Crystal record: LuRhIn5 (P4/mmm)

This crystal was modelled from ScRhIn5 (P4/mmm) by replacing Sc by Lu.

VASP relaxed the cell in PBEsol, with PBE PAW potentials (Rh_pv, In_d, Lu), a 500 eV cutoff, Gaussian smearing of 0.1 eV. A copy was also relaxed with the machine-learned potential MACE-MPA-0 and r2SCAN (VASP).

Computing times, on virtual CPUs of a shared Intel Xeon server
Method | k-points | One run
PBEsol (VASP) | 8×8×5 | not given
r2SCAN (VASP) | 8×8×5 | not given
MS1 (VASP) | 8×8×5 | not given
MACE-MPA-0 | n/a | under 1 s on 1 CPU
PBEsol+DMFT (w2dynamics) | 8×8×6 | 6.9 min on 8 CPUs
One run is the wall time to compute the 7-atom cell from scratch, at fixed geometry with those k-points, plus any analysis of its bands, orbitals and charges, which differs between methods. DMFT's k-points and times are for primitive cells, which can have fewer atoms, and one run covers its bands and all the iterations of its loop.

Optical values are for the mean permittivity over polarisations, from direct transitions, broadened by 0.1 eV or more, and lack excitons, local fields and phonons. They have a k-mesh of their own (14×14×8), which can leave them a few per cent off. Free electrons have Gaussian fillings of 0.2 eV here, and an assumed damping of 0.1 eV. In tests on known metals, the reflectance of orange or red light was typically 5 points off, but up to 30 in coloured ones such as copper and gold. In tests on known crystals, the index and extinction at 193 nm were typically 0.1 off, and at times 0.6. The density of states is a broadened average over interpolated bands, and can be 20% or more from the value at the Fermi level itself.

Formation energy (eV/atom): PBEsol gives −0.401, MACE-MPA-0 gives −0.381, r2SCAN gives −0.473
Volume per atom (Å³): PBEsol gives 21.87, MACE-MPA-0 gives 23.03, r2SCAN gives 22.41
Reflectance at 589 nm (%): PBEsol gives 59.1, r2SCAN gives 59.7
Refractive index at 589 nm: PBEsol gives 3.36, r2SCAN gives 3.21
Extinction coefficient at 193 nm: PBEsol gives 2.31, r2SCAN gives 2.23
Bulk modulus (GPa): MACE-MPA-0 gives 71
Density of states at E_F (states/eV per atom): PBEsol gives 0.32, r2SCAN gives 0.30
Highest phonon at Γ (cm⁻¹): MACE-MPA-0 gives 168, r2SCAN gives 192

It has no band gap in PBEsol. Dynamical mean-field theory (PBEsol+DMFT in w2dynamics; U = 4.5 eV and J = 0.67 eV on Rh d; no 4f states) describes the paramagnet at 600 K. Such results depend on U and J. The paramagnet is a Fermi liquid. It has a mass enhancement of 1.0 and no large unscreened d moment.

At 0 K, r2SCAN finds no imaginary vibration at the zone centre.

{"space_group": "P4/mmm (No. 123)", "abc_angstrom": [4.575, 4.575, 7.316], "angles": [90, 90, 90], "sites": [["Lu", "1a", 0, 0, 0], ["Rh", "1b", 0, 0, 0.5], ["In", "1c", 0.5, 0.5, 0], ["In", "4i", 0, 0.5, 0.2977]]}